Computed properties of Y2LuScO6 (R3)

This crystal was derived from YLuO3 (R3c; itself made from Y2O3 by substitution) by replacing 50% of the Lu by Sc in an ordered pattern.

Method
VASP relaxed the cell in PBE, with PBE PAW potentials (O, Sc_sv, Y_sv, Lu_3), a 520 eV cutoff, Gaussian smearing of 0.02 eV. That geometry also served for the hybrid HSE06 (VASP) and r2SCAN (VASP). A copy was also relaxed with the machine-learned potential MACE-MPA-0.

Computing times, on virtual CPUs of a shared server
Method | k-points | One run
PBE (VASP) | 5×5×5 | 3 min on 1 CPU
r2SCAN (VASP) | 5×5×5 | 4.4 min on 2 CPUs
HSE06 (VASP) | 3×3×3 | 7.9 min on 4 CPUs
MACE-MPA-0 | n/a | under 1 s on 1 CPU
One run is the wall time to compute the 10-atom cell from scratch, at fixed geometry with those k-points, plus any analysis of its bands, orbitals and charges, which differs between methods.

PBE (VASP): With the Lu_3 pseudopotential, Lu's bonds to O and F come out up to about 1% shorter than in all-electron runs with the same functional, and volumes up to 4% smaller.

Properties
Band gap (eV): PBE gives 4.63, HSE06 gives 6.24, r2SCAN gives 5.19
Formation energy (eV/atom): PBE gives −3.577, MACE-MPA-0 gives −3.705
Volume per atom (Å³): PBE gives 13.65, MACE-MPA-0 gives 13.73
Mean static permittivity: PBE gives 18.1
Bulk modulus (GPa): PBE gives 147, MACE-MPA-0 gives 146
Harmonic-mean electron mass (m_e): PBE gives 0.657, r2SCAN gives 0.700
Long-wavelength refractive index: PBE gives 2.07
Shear modulus (GPa): PBE gives 70, MACE-MPA-0 gives 70

In PBE the gap is nearly direct; the valence edge is mainly O p.

Stability
At 0 K, PBE finds no imaginary vibration at the zone centre. Its PBE energy of mixing from YLuO3 and YScO3 in the R3c structure is +5 meV/atom.

Structure
The crystal is trigonal, R3 (No. 146, hexagonal axes), with a = 5.655 Å, c = 14.782 Å. Its sites are O 9b (0.2988, 0.2802, 0.2530), 9b (0.3830, 0.0209, 0.0846); Y 3a (0, 0, 0.1382), 3a (0, 0, 0.6390); Sc 3a (0, 0, 0.3540); Lu 3a (0, 0, 0.8561). Y has 6 O at 2.23 to 2.37 Å; Lu has 6 O at 2.16 to 2.29 Å; Sc has 6 O at 2.10 to 2.22 Å.